Relaxed structures: MgRhPdGa

One point defect at a time was put into MgRhPdGa: Pd vacancy; Ga-on-Pd antisite. The perfect cell has 32 atoms. Its lattice was held, and the atoms relaxed.

MgRhPdGa (F-43m), relaxed in OFR2 (VASP):
{"group": "F-43m", "cell": {"a": 6.087}, "sites": [["Ga", "4b", 0, 0, 0.5], ["Mg", "4a", 0, 0, 0], ["Pd", "4c", 0.25, 0.25, 0.25], ["Rh", "4d", 0.25, 0.25, 0.75]]}

A neutral Pd vacancy in MgRhPdGa (F-43m), 32-atom cell, relaxed in r2SCAN (our DFT code):
{"group": "F-43m", "cell": {"a": 12.231}, "sites": [["Ga", "16e", 0.1231, 0.1231, 0.8769], ["Ga", "16e", 0.1259, 0.1259, 0.3741], ["Mg", "16e", 0.1161, 0.1161, 0.1161], ["Mg", "16e", 0.126, 0.126, 0.626], ["Pd", "4b", 0, 0, 0.5], ["Pd", "24g", 0.0018, 0.25, 0.25], ["Rh", "4c", 0.25, 0.25, 0.25], ["Rh", "4d", 0.25, 0.25, 0.75], ["Rh", "24f", 0, 0, 0.2545]]}

A neutral Pd vacancy in MgRhPdGa (F-43m), 32-atom cell, relaxed in PBEsol (our DFT code):
{"group": "F-43m", "cell": {"a": 12.189}, "sites": [["Ga", "16e", 0.1234, 0.1234, 0.8766], ["Ga", "16e", 0.1259, 0.1259, 0.3741], ["Mg", "16e", 0.1158, 0.1158, 0.1158], ["Mg", "16e", 0.126, 0.126, 0.626], ["Pd", "4b", 0, 0, 0.5], ["Pd", "24g", 0.002, 0.25, 0.25], ["Rh", "4c", 0.25, 0.25, 0.25], ["Rh", "4d", 0.25, 0.25, 0.75], ["Rh", "24f", 0, 0, 0.2548]]}

A neutral Pd vacancy in MgRhPdGa (F-43m), 32-atom cell, relaxed in OFR2 (VASP):
{"group": "F-43m", "cell": {"a": 12.174}, "sites": [["Ga", "16e", 0.1229, 0.1229, 0.8771], ["Ga", "16e", 0.1258, 0.1258, 0.3742], ["Mg", "16e", 0.1161, 0.1161, 0.1161], ["Mg", "16e", 0.1261, 0.1261, 0.6261], ["Pd", "4b", 0, 0, 0.5], ["Pd", "24g", 0.0018, 0.25, 0.25], ["Rh", "4c", 0.25, 0.25, 0.25], ["Rh", "4d", 0.25, 0.25, 0.75], ["Rh", "24f", 0, 0, 0.2546]]}

A neutral Ga-on-Pd antisite in MgRhPdGa (F-43m), 32-atom cell, relaxed in r2SCAN (our DFT code):
{"group": "F-43m", "cell": {"a": 12.231}, "sites": [["Ga", "4a", 0, 0, 0], ["Ga", "16e", 0.1241, 0.1241, 0.3759], ["Ga", "16e", 0.1272, 0.1272, 0.8728], ["Mg", "16e", 0.1241, 0.1241, 0.6241], ["Mg", "16e", 0.1273, 0.1273, 0.1273], ["Pd", "4b", 0, 0, 0.5], ["Pd", "24g", 0.0004, 0.25, 0.75], ["Rh", "4c", 0.25, 0.25, 0.25], ["Rh", "4d", 0.25, 0.25, 0.75], ["Rh", "24f", 0, 0, 0.2468]]}

A neutral Ga-on-Pd antisite in MgRhPdGa (F-43m), 32-atom cell, relaxed in PBEsol (our DFT code):
{"group": "F-43m", "cell": {"a": 12.189}, "sites": [["Ga", "4a", 0, 0, 0], ["Ga", "16e", 0.1241, 0.1241, 0.3759], ["Ga", "16e", 0.1273, 0.1273, 0.8727], ["Mg", "16e", 0.1242, 0.1242, 0.6242], ["Mg", "16e", 0.1271, 0.1271, 0.1271], ["Pd", "4b", 0, 0, 0.5], ["Pd", "24g", 0.0003, 0.25, 0.75], ["Rh", "4c", 0.25, 0.25, 0.25], ["Rh", "4d", 0.25, 0.25, 0.75], ["Rh", "24f", 0, 0, 0.2473]]}

A neutral Ga-on-Pd antisite in MgRhPdGa (F-43m), 32-atom cell, relaxed in OFR2 (VASP):
{"group": "F-43m", "cell": {"a": 12.174}, "sites": [["Ga", "4a", 0, 0, 0], ["Ga", "16e", 0.1241, 0.1241, 0.3759], ["Ga", "16e", 0.1272, 0.1272, 0.8728], ["Mg", "16e", 0.1242, 0.1242, 0.6242], ["Mg", "16e", 0.1271, 0.1271, 0.1271], ["Pd", "4b", 0, 0, 0.5], ["Pd", "24g", 0.0003, 0.25, 0.75], ["Rh", "4c", 0.25, 0.25, 0.25], ["Rh", "4d", 0.25, 0.25, 0.75], ["Rh", "24f", 0, 0, 0.2473]]}
